Relaxed structures: La2Pt6Zn

The outermost plane of Pt on both faces of a (0001) film of La2Pt6Zn was replaced by Ni, Pd or Ir. The film has 18 atoms in its cell. They relaxed, at the in-plane lattice that an earlier step gave it.

A (0001) film of La2Pt6Zn, about 12 Å thick (on the ordered crystal's own axes), relaxed in PBEsol (Quantum ESPRESSO):
18
Lattice="5.6242 0 0 -2.8121 4.8707 0 0 0 22.9082" pbc="T T F"
Pt 0 1.666 6.543
Pt -1.369 4.038 6.543
Pt 1.369 4.038 6.543
La 2.812 1.624 7.505
Zn 0 0 8.431
La 0 3.247 9.359
Pt 1.452 0.838 10.341
Pt 4.172 0.838 10.341
Pt 2.812 3.194 10.341
Pt 0 1.677 12.567
Pt -1.36 4.032 12.567
Pt 1.36 4.032 12.567
La 2.812 1.624 13.549
Zn 0 0 14.477
La 0 3.247 15.404
Pt 1.443 0.833 16.365
Pt 4.181 0.833 16.365
Pt 2.812 3.204 16.365

A (0001) film of La2Pt6Zn, about 12 Å thick (on the ordered crystal's own axes), relaxed in r2SCAN (VASP):
18
Lattice="5.6242 0 0 -2.8121 4.8707 0 0 0 22.9082" pbc="T T F"
Pt 0 1.66 6.441
Pt -1.375 4.041 6.441
Pt 1.375 4.041 6.441
La 2.812 1.624 7.427
Zn 0 0 8.36
La 0 3.247 9.304
Pt 1.444 0.834 10.303
Pt 4.18 0.834 10.303
Pt 2.812 3.203 10.303
Pt 0 1.668 12.605
Pt -1.368 4.037 12.605
Pt 1.368 4.037 12.605
La 2.812 1.624 13.605
Zn 0 0 14.549
La 0 3.247 15.481
Pt 1.438 0.83 16.467
Pt 4.187 0.83 16.467
Pt 2.812 3.211 16.467

A (0001) film of La2Pt6Zn, about 12 Å thick (on the ordered crystal's own axes), with Ni for the outermost Pt, relaxed in PBEsol (Quantum ESPRESSO):
18
Lattice="5.6242 0 0 -2.8121 4.8707 0 0 0 22.8235" pbc="T T F"
Ni 0 1.848 6.795
Ni -1.211 3.946 6.795
Ni 1.211 3.946 6.795
La 2.812 1.624 7.506
Zn 0 0 8.329
La 0 3.247 9.439
Pt 1.443 0.833 10.29
Pt 4.181 0.833 10.29
Pt 2.812 3.204 10.29
Pt 0 1.666 12.533
Pt -1.369 4.038 12.533
Pt 1.369 4.038 12.533
La 2.812 1.624 13.384
Zn 0 0 14.494
La 0 3.247 15.317
Ni 1.601 0.924 16.028
Ni 4.023 0.924 16.028
Ni 2.812 3.022 16.028

A (0001) film of La2Pt6Zn, about 12 Å thick (on the ordered crystal's own axes), with Ni for the outermost Pt, relaxed in r2SCAN (VASP):
18
Lattice="5.6242 0 0 -2.8121 4.8707 0 0 0 22.8235" pbc="T T F"
Ni 0 1.837 6.677
Ni -1.221 3.952 6.677
Ni 1.221 3.952 6.677
La 2.812 1.624 7.425
Zn 0 0 8.258
La 0 3.247 9.37
Pt 1.437 0.83 10.257
Pt 4.187 0.83 10.257
Pt 2.812 3.211 10.257
Pt 0 1.66 12.566
Pt -1.375 4.041 12.566
Pt 1.375 4.041 12.566
La 2.812 1.624 13.454
Zn 0 0 14.566
La 0 3.247 15.398
Ni 1.591 0.919 16.146
Ni 4.033 0.919 16.146
Ni 2.812 3.034 16.146

A (0001) film of La2Pt6Zn, about 12 Å thick (on the ordered crystal's own axes), with Pd for the outermost Pt, relaxed in PBEsol (Quantum ESPRESSO):
18
Lattice="5.6242 0 0 -2.8121 4.8707 0 0 0 22.8235" pbc="T T F"
Pd 0 1.665 6.512
Pd -1.37 4.038 6.512
Pd 1.37 4.038 6.512
La 2.812 1.624 7.48
Zn 0 0 8.376
La 0 3.247 9.388
Pt 1.447 0.835 10.29
Pt 4.177 0.835 10.29
Pt 2.812 3.2 10.29
Pt 0 1.671 12.534
Pt -1.365 4.035 12.534
Pt 1.365 4.035 12.534
La 2.812 1.624 13.435
Zn 0 0 14.447
La 0 3.247 15.343
Pd 1.442 0.832 16.312
Pd 4.182 0.832 16.312
Pd 2.812 3.206 16.312

A (0001) film of La2Pt6Zn, about 12 Å thick (on the ordered crystal's own axes), with Pd for the outermost Pt, relaxed in r2SCAN (VASP):
18
Lattice="5.6242 0 0 -2.8121 4.8707 0 0 0 22.8235" pbc="T T F"
Pd 0 1.658 6.404
Pd -1.376 4.042 6.404
Pd 1.376 4.042 6.404
La 2.812 1.624 7.408
Zn 0 0 8.306
La 0 3.247 9.341
Pt 1.44 0.831 10.254
Pt 4.184 0.831 10.254
Pt 2.812 3.208 10.254
Pt 0 1.663 12.57
Pt -1.372 4.039 12.57
Pt 1.372 4.039 12.57
La 2.812 1.624 13.482
Zn 0 0 14.517
La 0 3.247 15.416
Pd 1.436 0.829 16.419
Pd 4.188 0.829 16.419
Pd 2.812 3.213 16.419

A (0001) film of La2Pt6Zn, about 12 Å thick (on the ordered crystal's own axes), with Ir for the outermost Pt, relaxed in PBEsol (Quantum ESPRESSO):
18
Lattice="5.6242 0 0 -2.8121 4.8707 0 0 0 22.8235" pbc="T T F"
Ir 0 1.678 6.454
Ir -1.359 4.032 6.454
Ir 1.359 4.032 6.454
La 2.812 1.624 7.374
Zn 0 0 8.366
La 0 3.247 9.234
Pt 1.456 0.841 10.313
Pt 4.168 0.841 10.313
Pt 2.812 3.189 10.313
Pt 0 1.682 12.511
Pt -1.356 4.03 12.511
Pt 1.356 4.03 12.511
La 2.812 1.624 13.59
Zn 0 0 14.458
La 0 3.247 15.449
Ir 1.453 0.839 16.37
Ir 4.171 0.839 16.37
Ir 2.812 3.193 16.37

A (0001) film of La2Pt6Zn, about 12 Å thick (on the ordered crystal's own axes), with Ir for the outermost Pt, relaxed in r2SCAN (VASP):
18
Lattice="5.6242 0 0 -2.8121 4.8707 0 0 0 22.8235" pbc="T T F"
Ir 0 1.67 6.337
Ir -1.366 4.036 6.337
Ir 1.366 4.036 6.337
La 2.812 1.624 7.293
Zn 0 0 8.286
La 0 3.247 9.168
Pt 1.444 0.834 10.269
Pt 4.18 0.834 10.269
Pt 2.812 3.203 10.269
Pt 0 1.668 12.555
Pt -1.368 4.037 12.555
Pt 1.368 4.037 12.555
La 2.812 1.624 13.656
Zn 0 0 14.537
La 0 3.247 15.531
Ir 1.446 0.835 16.487
Ir 4.178 0.835 16.487
Ir 2.812 3.201 16.487
